Relaxed structures: C6H10O6

Hydrostatic pressure was applied to C6H10O6. The atoms and the lattice relaxed at each pressure.

C6H10O6 (C2), relaxed in HSE06+D3 (VASP):
{"group": "C2", "cell": {"a": 14.78, "b": 4.201, "c": 6.999, "beta": 117.65}, "sites": [["C", "4c", 0.0503, 0.3773, 0.104], ["C", "4c", 0.1122, 0.1957, 0.461], ["C", "4c", 0.1398, 0.3675, 0.0542], ["H", "4c", 0.0553, 0.6096, 0.1805], ["H", "4c", 0.0856, 0.4144, 0.5033], ["H", "4c", 0.1021, 0.9985, 0.5501], ["H", "4c", 0.1932, 0.2194, 0.5055], ["H", "4c", 0.1958, 0.6074, 0.8949], ["O", "4c", 0.0527, 0.1279, 0.2386], ["O", "4c", 0.1313, 0.5744, 0.908], ["O", "4c", 0.2129, 0.19, 0.1508]]}

C6H10O6 (C2), relaxed in rVV10 (our DFT code):
{"group": "C2", "cell": {"a": 14.969, "b": 4.185, "c": 6.894, "beta": 117.19}, "sites": [["C", "4c", 0.0494, 0.3815, 0.1065], ["C", "4c", 0.1106, 0.1916, 0.4708], ["C", "4c", 0.1395, 0.37, 0.0582], ["H", "4c", 0.0536, 0.615, 0.1855], ["H", "4c", 0.0849, 0.4123, 0.5165], ["H", "4c", 0.1004, 0.9905, 0.5606], ["H", "4c", 0.1905, 0.2143, 0.5117], ["H", "4c", 0.1971, 0.6101, 0.8971], ["O", "4c", 0.0498, 0.1255, 0.2425], ["O", "4c", 0.1323, 0.5834, 0.91], ["O", "4c", 0.2114, 0.188, 0.1558]]}

C6H10O6 (C2), relaxed in r2SCAN+D3(BJ) (our DFT code):
{"group": "C2", "cell": {"a": 14.802, "b": 4.231, "c": 6.869, "beta": 117.17}, "sites": [["C", "4c", 0.0494, 0.3806, 0.1065], ["C", "4c", 0.1111, 0.1938, 0.467], ["C", "4c", 0.1397, 0.3687, 0.0574], ["H", "4c", 0.0537, 0.6103, 0.1849], ["H", "4c", 0.0862, 0.4117, 0.5136], ["H", "4c", 0.1011, 0.9975, 0.5576], ["H", "4c", 0.1912, 0.2144, 0.5064], ["H", "4c", 0.1975, 0.6074, 0.8995], ["O", "4c", 0.0496, 0.1306, 0.2408], ["O", "4c", 0.1329, 0.5803, 0.9126], ["O", "4c", 0.2108, 0.1869, 0.1516]]}

C6H10O6 (C2), at 2 GPa, relaxed in HSE06+D3 (VASP):
{"group": "C2", "cell": {"a": 14.611, "b": 4.032, "c": 6.712, "beta": 117.18}, "sites": [["C", "4c", 0.0496, 0.377, 0.1087], ["C", "4c", 0.1106, 0.194, 0.4786], ["C", "4c", 0.1406, 0.3663, 0.0598], ["H", "4c", 0.0538, 0.6196, 0.1868], ["H", "4c", 0.0859, 0.4292, 0.5184], ["H", "4c", 0.0976, 0.9984, 0.5742], ["H", "4c", 0.1924, 0.2072, 0.524], ["H", "4c", 0.1983, 0.6104, 0.8912], ["O", "4c", 0.0506, 0.1197, 0.2489], ["O", "4c", 0.1332, 0.5792, 0.9082], ["O", "4c", 0.214, 0.1813, 0.1623]]}

C6H10O6 (C2), at 2 GPa, relaxed in rVV10 (our DFT code):
{"group": "C2", "cell": {"a": 14.675, "b": 4.025, "c": 6.691, "beta": 116.62}, "sites": [["C", "4c", 0.0494, 0.6193, 0.988], ["C", "4c", 0.1101, 0.8077, 0.7339], ["C", "4c", 0.1408, 0.633, 0.2172], ["H", "4c", 0.0535, 0.3757, 0.9162], ["H", "4c", 0.085, 0.5719, 0.6428], ["H", "4c", 0.0977, 0.0079, 0.6136], ["H", "4c", 0.1913, 0.7921, 0.8527], ["H", "4c", 0.1991, 0.3907, 0.5044], ["O", "4c", 0.0488, 0.8822, 0.8459], ["O", "4c", 0.1338, 0.4151, 0.3568], ["O", "4c", 0.2137, 0.8222, 0.2591]]}

C6H10O6 (C2), at 2 GPa, relaxed in r2SCAN+D3(BJ) (our DFT code):
{"group": "C2", "cell": {"a": 14.517, "b": 4.05, "c": 6.657, "beta": 116.85}, "sites": [["C", "4c", 0.0496, 0.6199, 0.9881], ["C", "4c", 0.111, 0.8058, 0.7383], ["C", "4c", 0.1411, 0.6343, 0.2187], ["H", "4c", 0.0539, 0.3791, 0.9172], ["H", "4c", 0.087, 0.5714, 0.6488], ["H", "4c", 0.0985, 0.0013, 0.6167], ["H", "4c", 0.1927, 0.7931, 0.8585], ["H", "4c", 0.1994, 0.3927, 0.5036], ["O", "4c", 0.0489, 0.878, 0.8473], ["O", "4c", 0.1341, 0.418, 0.3558], ["O", "4c", 0.2134, 0.8241, 0.2626]]}

C6H10O6 (C2), at 4 GPa, relaxed in HSE06+D3 (VASP):
{"group": "C2", "cell": {"a": 14.459, "b": 3.926, "c": 6.577, "beta": 116.96}, "sites": [["C", "4c", 0.0494, 0.6238, 0.9874], ["C", "4c", 0.11, 0.8057, 0.7323], ["C", "4c", 0.1413, 0.6355, 0.2188], ["H", "4c", 0.0532, 0.3744, 0.9166], ["H", "4c", 0.0858, 0.5606, 0.6469], ["H", "4c", 0.0958, 0.0004, 0.6041], ["H", "4c", 0.1924, 0.7971, 0.8513], ["H", "4c", 0.1997, 0.3895, 0.5106], ["O", "4c", 0.0494, 0.8859, 0.8442], ["O", "4c", 0.1343, 0.4191, 0.3593], ["O", "4c", 0.2152, 0.8257, 0.2603]]}

C6H10O6 (C2), at 4 GPa, relaxed in rVV10 (our DFT code):
{"group": "C2", "cell": {"a": 14.472, "b": 3.934, "c": 6.554, "beta": 116.14}, "sites": [["C", "4c", 0.0491, 0.6197, 0.9843], ["C", "4c", 0.1094, 0.8084, 0.723], ["C", "4c", 0.1418, 0.6338, 0.2137], ["H", "4c", 0.0526, 0.3703, 0.9108], ["H", "4c", 0.0852, 0.563, 0.6362], ["H", "4c", 0.0954, 0.0068, 0.5958], ["H", "4c", 0.1913, 0.7988, 0.8428], ["H", "4c", 0.2008, 0.3902, 0.5089], ["O", "4c", 0.0472, 0.8869, 0.8374], ["O", "4c", 0.1354, 0.412, 0.3569], ["O", "4c", 0.2152, 0.8279, 0.2528]]}

C6H10O6 (C2), at 4 GPa, relaxed in r2SCAN+D3(BJ) (our DFT code):
{"group": "C2", "cell": {"a": 14.323, "b": 3.944, "c": 6.529, "beta": 116.43}, "sites": [["C", "4c", 0.0494, 0.6203, 0.9849], ["C", "4c", 0.1103, 0.8058, 0.7278], ["C", "4c", 0.142, 0.6358, 0.2158], ["H", "4c", 0.0533, 0.3726, 0.9128], ["H", "4c", 0.0869, 0.5612, 0.6427], ["H", "4c", 0.0964, 0.0001, 0.5995], ["H", "4c", 0.1927, 0.7985, 0.8489], ["H", "4c", 0.2011, 0.3931, 0.5091], ["O", "4c", 0.0475, 0.8831, 0.8391], ["O", "4c", 0.1355, 0.4164, 0.3568], ["O", "4c", 0.215, 0.8307, 0.2566]]}

C6H10O6 (C2), at 6 GPa, relaxed in HSE06+D3 (VASP):
{"group": "C2", "cell": {"a": 14.339, "b": 3.848, "c": 6.468, "beta": 116.74}, "sites": [["C", "4c", 0.0489, 0.6249, 0.9843], ["C", "4c", 0.1091, 0.8056, 0.7235], ["C", "4c", 0.1421, 0.6367, 0.2159], ["H", "4c", 0.0521, 0.37, 0.9121], ["H", "4c", 0.0857, 0.5522, 0.6418], ["H", "4c", 0.0938, 0.9983, 0.5896], ["H", "4c", 0.1918, 0.8018, 0.8441], ["H", "4c", 0.2014, 0.39, 0.5157], ["O", "4c", 0.0478, 0.89, 0.8364], ["O", "4c", 0.1357, 0.4179, 0.36], ["O", "4c", 0.2163, 0.8304, 0.2546]]}

C6H10O6 (C2), at 6 GPa, relaxed in rVV10 (our DFT code):
{"group": "C2", "cell": {"a": 14.328, "b": 3.861, "c": 6.465, "beta": 115.94}, "sites": [["C", "4c", 0.0489, 0.6204, 0.9819], ["C", "4c", 0.109, 0.8083, 0.7162], ["C", "4c", 0.1427, 0.635, 0.2114], ["H", "4c", 0.052, 0.3661, 0.9075], ["H", "4c", 0.0853, 0.5556, 0.6325], ["H", "4c", 0.0941, 0.0053, 0.5843], ["H", "4c", 0.1915, 0.8025, 0.8374], ["H", "4c", 0.2022, 0.3908, 0.5133], ["O", "4c", 0.046, 0.8905, 0.8313], ["O", "4c", 0.1368, 0.4108, 0.3573], ["O", "4c", 0.2165, 0.8326, 0.2482]]}
